Computed properties of ZnScGaSe2STe (P1)

ZnScGaSe2STe was built from ZnAl2Se3Te (P1) by replacing 50% of the Al by Ga in an ordered pattern, then replacing Al by Sc, then replacing 33.3% of the Se by S in an ordered pattern.

How was it computed?
Structure relaxed by r2SCAN in our DFT code. Also run on that structure: the hybrid HSE06 (our DFT code). Relaxed separately: PBEsol (our DFT code).

Computing times, on virtual CPUs of a shared AMD EPYC server
Method | k-points | One run
r2SCAN (our DFT code) | 5×5×5 | 3 min on 1 CPU
PBEsol (our DFT code) | 5×5×5 | 1.7 min on 1 CPU
LAK (VASP) | 5×5×5 | not given
MS1 (VASP) | 5×5×5 | not given
HISS (our DFT code) | 3×3×3 | 1.7 min on 1 CPU
HSE06 (our DFT code) | 3×3×3 | 92 s on 1 CPU
One run is the wall time to compute the 7-atom cell from scratch, at fixed geometry with those k-points, plus any analysis of its bands, orbitals and charges, which differs between methods.

Spin-orbit coupling is left out of the properties listed below, though the crystal holds Te. The formation energy's elemental references include the S8 molecule.

Where are the atoms?
{"space_group": "P1 (No. 1)", "abc_angstrom": [5.883, 5.979, 6.784], "angles": [114.4, 115.23, 90.08], "sites": [["Ga", "1a", 0.2601, 0.7745, 0.5065], ["Sc", "1a", 0.465, 0.5245, 0.9916], ["Zn", "1a", 0.0106, 0.9998, 0.009], ["S", "1a", 0.356, 0.8826, 0.2581], ["Se", "1a", 0.6267, 0.6493, 0.7447], ["Se", "1a", 0.1173, 0.1134, 0.7432], ["Te", "1a", 0.8845, 0.3851, 0.2812]]}

What is known of its stability?
At 0 K, r2SCAN finds no imaginary vibration at the zone centre. Its r2SCAN energy of mixing from ZnScGaSe3Te and ZnScGaS3Te in the P1 structure is +4 meV/atom.

What does the calculation predict?
Band gap (eV): r2SCAN gives 1.92, HSE06 gives 2.51, PBEsol gives 1.51
Formation energy (eV/atom): r2SCAN gives −1.015, PBEsol gives −0.813
Volume per atom (Å³): r2SCAN gives 27.42, PBEsol gives 26.36
Mean static permittivity: r2SCAN gives 10.0, PBEsol gives 11.4

In r2SCAN the gap is indirect; the valence edge is mainly Te p and Se p; the conduction edge is mainly Sc d. LDA in the program VASP has no result, as its relaxation didn't settle in 14 steps.